Relaxed structures: ScAlO3

The Al and Sc atoms of ScAlO3 were arranged in different patterns on the sites that they share. All patterns used one cell of 20 atoms with 8 of these sites, and the atoms and the lattice relaxed.

ScAlO3 (R32), R32 order with 75% unlike pairs, relaxed in PBEsol (Quantum ESPRESSO):
{"group": "R32", "cell": {"a": 5.064, "c": 13.569}, "sites": [["Al", "6c", 0, 0, 0.3971], ["O", "9d", 0, 0.673, 0], ["O", "9e", 0, 0.2814, 0.5], ["Sc", "6c", 0, 0, 0.1062]]}

ScAlO3 (R32), R32 order with 88% unlike pairs, relaxed in PBEsol (Quantum ESPRESSO):
{"group": "R32", "cell": {"a": 5.058, "c": 27.188}, "sites": [["Al", "6c", 0, 0, 0.3036], ["Al", "6c", 0, 0, 0.4485], ["O", "9d", 0, 0.6777, 0], ["O", "9e", 0, 0.718, 0.5], ["O", "18f", 0.015, 0.3795, 0.9181], ["Sc", "6c", 0, 0, 0.0537], ["Sc", "6c", 0, 0, 0.1984]]}

ScAlO3 (R3), R3 order with 62% unlike pairs, relaxed in PBEsol (Quantum ESPRESSO):
{"group": "R3", "cell": {"a": 5.053, "c": 27.129}, "sites": [["Al", "3a", 0, 0, 0.0525], ["Al", "3a", 0, 0, 0.1979], ["Al", "3a", 0, 0, 0.4466], ["Al", "3a", 0, 0, 0.7027], ["O", "9b", 0.0233, 0.6738, 0.415], ["O", "9b", 0.0473, 0.3496, 0.6703], ["O", "9b", 0.052, 0.3488, 0.1636], ["O", "9b", 0.0529, 0.6812, 0.9137], ["Sc", "3a", 0, 0, 0.3079], ["Sc", "3a", 0, 0, 0.5516], ["Sc", "3a", 0, 0, 0.8048], ["Sc", "3a", 0, 0, 0.9481]]}
